Relaxed structures: SnSi7

Biaxial strain was applied to SnSi7 in the (001) plane. Positive strain is tensile. Indices refer to the conventional cell of the ordered crystal (Cm). On the cubic axes of the simpler crystal in which Si and Sn aren't told apart, (001) is of the type {311}. The atoms and the rest of the lattice relaxed, so that the only stress is the imposed one.

SnSi7 (Cm), relaxed in HSE06:
{"group": "Cm", "cell": {"a": 13.071, "b": 3.938, "c": 6.836, "beta": 99.92}, "sites": [["Si", "2a", 0.0599, 0, 0.6804], ["Si", "2a", 0.065, 0.5, 0.1938], ["Si", "2a", 0.1118, 0.5, 0.8707], ["Si", "2a", 0.1285, 0, 0.3755], ["Si", "2a", 0.3129, 0, 0.4379], ["Si", "2a", 0.3772, 0.5, 0.6066], ["Si", "2a", 0.3829, 0, 0.1481], ["Sn", "2a", 0.3118, 0.5, 0.9371]]}

SnSi7 (Cm), -1.6% biaxial strain in the (001) plane, relaxed in HSE06:
{"group": "Cm", "cell": {"a": 12.862, "b": 3.875, "c": 6.893, "beta": 99.33}, "sites": [["Si", "2a", 0.0604, 0, 0.6801], ["Si", "2a", 0.0655, 0.5, 0.193], ["Si", "2a", 0.1113, 0.5, 0.871], ["Si", "2a", 0.1281, 0, 0.3756], ["Si", "2a", 0.313, 0, 0.4378], ["Si", "2a", 0.3769, 0.5, 0.6072], ["Si", "2a", 0.3825, 0, 0.149], ["Sn", "2a", 0.3123, 0.5, 0.9363]]}

SnSi7 (Cm), -1.6% biaxial strain in the (001) plane, relaxed in PBEsol:
{"group": "Cm", "cell": {"a": 12.844, "b": 3.871, "c": 6.887, "beta": 99.31}, "sites": [["Si", "2a", 0.0606, 0, 0.6799], ["Si", "2a", 0.0657, 0.5, 0.1931], ["Si", "2a", 0.1109, 0.5, 0.8709], ["Si", "2a", 0.1281, 0, 0.3755], ["Si", "2a", 0.3129, 0, 0.4381], ["Si", "2a", 0.377, 0.5, 0.6069], ["Si", "2a", 0.3826, 0, 0.1495], ["Sn", "2a", 0.3123, 0.5, 0.9362]]}

SnSi7 (Cm), -1.6% biaxial strain in the (001) plane, relaxed in r2SCAN:
{"group": "Cm", "cell": {"a": 12.875, "b": 3.879, "c": 6.9, "beta": 99.33}, "sites": [["Si", "2a", 0.0604, 0, 0.6801], ["Si", "2a", 0.0654, 0.5, 0.193], ["Si", "2a", 0.1112, 0.5, 0.871], ["Si", "2a", 0.1281, 0, 0.3756], ["Si", "2a", 0.313, 0, 0.4377], ["Si", "2a", 0.3769, 0.5, 0.607], ["Si", "2a", 0.3826, 0, 0.1492], ["Sn", "2a", 0.3123, 0.5, 0.9363]]}

SnSi7 (Cm), -0.8% biaxial strain in the (001) plane, relaxed in HSE06:
{"group": "Cm", "cell": {"a": 12.966, "b": 3.907, "c": 6.864, "beta": 99.62}, "sites": [["Si", "2a", 0.0601, 0, 0.6803], ["Si", "2a", 0.0652, 0.5, 0.1934], ["Si", "2a", 0.1115, 0.5, 0.8708], ["Si", "2a", 0.1283, 0, 0.3756], ["Si", "2a", 0.313, 0, 0.4378], ["Si", "2a", 0.377, 0.5, 0.6069], ["Si", "2a", 0.3827, 0, 0.1485], ["Sn", "2a", 0.3121, 0.5, 0.9367]]}

SnSi7 (Cm), -0.8% biaxial strain in the (001) plane, relaxed in PBEsol:
{"group": "Cm", "cell": {"a": 12.948, "b": 3.902, "c": 6.855, "beta": 99.61}, "sites": [["Si", "2a", 0.0603, 0, 0.68], ["Si", "2a", 0.0654, 0.5, 0.1936], ["Si", "2a", 0.1112, 0.5, 0.8707], ["Si", "2a", 0.1283, 0, 0.3755], ["Si", "2a", 0.3128, 0, 0.4381], ["Si", "2a", 0.3771, 0.5, 0.6065], ["Si", "2a", 0.3829, 0, 0.149], ["Sn", "2a", 0.312, 0.5, 0.9366]]}

SnSi7 (Cm), -0.8% biaxial strain in the (001) plane, relaxed in r2SCAN:
{"group": "Cm", "cell": {"a": 12.98, "b": 3.911, "c": 6.871, "beta": 99.62}, "sites": [["Si", "2a", 0.0601, 0, 0.6803], ["Si", "2a", 0.0652, 0.5, 0.1934], ["Si", "2a", 0.1115, 0.5, 0.8708], ["Si", "2a", 0.1283, 0, 0.3756], ["Si", "2a", 0.313, 0, 0.4378], ["Si", "2a", 0.377, 0.5, 0.6067], ["Si", "2a", 0.3828, 0, 0.1487], ["Sn", "2a", 0.3121, 0.5, 0.9367]]}

SnSi7 (Cm), +0.8% biaxial strain in the (001) plane, relaxed in HSE06:
{"group": "Cm", "cell": {"a": 13.175, "b": 3.97, "c": 6.809, "beta": 100.22}, "sites": [["Si", "2a", 0.1169, 0.5, 0.8524], ["Si", "2a", 0.1227, 0, 0.3937], ["Si", "2a", 0.1871, 0.5, 0.562], ["Si", "2a", 0.3714, 0.5, 0.6246], ["Si", "2a", 0.388, 0, 0.1295], ["Si", "2a", 0.4352, 0, 0.8058], ["Si", "2a", 0.4403, 0.5, 0.3195], ["Sn", "2a", 0.1884, 0, 0.0626]]}

SnSi7 (Cm), +0.8% biaxial strain in the (001) plane, relaxed in PBEsol:
{"group": "Cm", "cell": {"a": 13.157, "b": 3.965, "c": 6.794, "beta": 100.24}, "sites": [["Si", "2a", 0.1167, 0.5, 0.8518], ["Si", "2a", 0.1227, 0, 0.3942], ["Si", "2a", 0.1873, 0.5, 0.5617], ["Si", "2a", 0.3713, 0.5, 0.6247], ["Si", "2a", 0.3883, 0, 0.1297], ["Si", "2a", 0.435, 0, 0.8055], ["Si", "2a", 0.4402, 0.5, 0.3197], ["Sn", "2a", 0.1885, 0, 0.0626]]}

SnSi7 (Cm), +0.8% biaxial strain in the (001) plane, relaxed in r2SCAN:
{"group": "Cm", "cell": {"a": 13.189, "b": 3.974, "c": 6.816, "beta": 100.21}, "sites": [["Si", "2a", 0.1169, 0.5, 0.8522], ["Si", "2a", 0.1227, 0, 0.3938], ["Si", "2a", 0.187, 0.5, 0.5621], ["Si", "2a", 0.3713, 0.5, 0.6245], ["Si", "2a", 0.3881, 0, 0.1295], ["Si", "2a", 0.4352, 0, 0.8058], ["Si", "2a", 0.4404, 0.5, 0.3195], ["Sn", "2a", 0.1884, 0, 0.0626]]}

SnSi7 (Cm), +1.6% biaxial strain in the (001) plane, relaxed in HSE06:
{"group": "Cm", "cell": {"a": 13.28, "b": 4.001, "c": 6.782, "beta": 100.52}, "sites": [["Si", "2a", 0.1168, 0.5, 0.8528], ["Si", "2a", 0.1226, 0, 0.3939], ["Si", "2a", 0.1871, 0.5, 0.562], ["Si", "2a", 0.3712, 0.5, 0.6246], ["Si", "2a", 0.3878, 0, 0.1297], ["Si", "2a", 0.4354, 0, 0.8055], ["Si", "2a", 0.4405, 0.5, 0.3194], ["Sn", "2a", 0.1886, 0, 0.0622]]}

SnSi7 (Cm), +1.6% biaxial strain in the (001) plane, relaxed in PBEsol:
{"group": "Cm", "cell": {"a": 13.261, "b": 3.997, "c": 6.765, "beta": 100.58}, "sites": [["Si", "2a", 0.1166, 0.5, 0.8521], ["Si", "2a", 0.1226, 0, 0.3945], ["Si", "2a", 0.1873, 0.5, 0.5617], ["Si", "2a", 0.3711, 0.5, 0.6247], ["Si", "2a", 0.3881, 0, 0.1299], ["Si", "2a", 0.4352, 0, 0.8051], ["Si", "2a", 0.4405, 0.5, 0.3197], ["Sn", "2a", 0.1886, 0, 0.0622]]}

SnSi7 (Cm), +1.6% biaxial strain in the (001) plane, relaxed in r2SCAN:
{"group": "Cm", "cell": {"a": 13.294, "b": 4.005, "c": 6.791, "beta": 100.51}, "sites": [["Si", "2a", 0.1167, 0.5, 0.8526], ["Si", "2a", 0.1226, 0, 0.394], ["Si", "2a", 0.187, 0.5, 0.5621], ["Si", "2a", 0.3712, 0.5, 0.6246], ["Si", "2a", 0.3879, 0, 0.1297], ["Si", "2a", 0.4354, 0, 0.8055], ["Si", "2a", 0.4406, 0.5, 0.3194], ["Sn", "2a", 0.1885, 0, 0.0622]]}

SnSi7 (Cm), +1.6% biaxial strain in the (001) plane, other dimensions held, relaxed in HSE06:
{"group": "Cm", "cell": {"a": 13.28, "b": 4.001, "c": 6.839, "beta": 100.07}, "sites": [["Si", "2a", 0.1169, 0.5, 0.8528], ["Si", "2a", 0.1227, 0, 0.3936], ["Si", "2a", 0.187, 0.5, 0.562], ["Si", "2a", 0.3714, 0.5, 0.6247], ["Si", "2a", 0.3878, 0, 0.1296], ["Si", "2a", 0.4354, 0, 0.8058], ["Si", "2a", 0.4405, 0.5, 0.3193], ["Sn", "2a", 0.1883, 0, 0.062]]}

SnSi7 (Cm), +1.6% biaxial strain in the (001) plane, other dimensions held, relaxed in PBEsol:
{"group": "Cm", "cell": {"a": 13.261, "b": 3.997, "c": 6.827, "beta": 100.08}, "sites": [["Si", "2a", 0.1167, 0.5, 0.8522], ["Si", "2a", 0.1227, 0, 0.3942], ["Si", "2a", 0.1872, 0.5, 0.5617], ["Si", "2a", 0.3713, 0.5, 0.6248], ["Si", "2a", 0.3881, 0, 0.1299], ["Si", "2a", 0.4352, 0, 0.8055], ["Si", "2a", 0.4405, 0.5, 0.3196], ["Sn", "2a", 0.1884, 0, 0.0621]]}

SnSi7 (Cm), +1.6% biaxial strain in the (001) plane, other dimensions held, relaxed in r2SCAN:
{"group": "Cm", "cell": {"a": 13.294, "b": 4.005, "c": 6.846, "beta": 100.07}, "sites": [["Si", "2a", 0.1169, 0.5, 0.8525], ["Si", "2a", 0.1227, 0, 0.3938], ["Si", "2a", 0.187, 0.5, 0.5621], ["Si", "2a", 0.3713, 0.5, 0.6247], ["Si", "2a", 0.3879, 0, 0.1297], ["Si", "2a", 0.4354, 0, 0.8058], ["Si", "2a", 0.4406, 0.5, 0.3194], ["Sn", "2a", 0.1883, 0, 0.062]]}
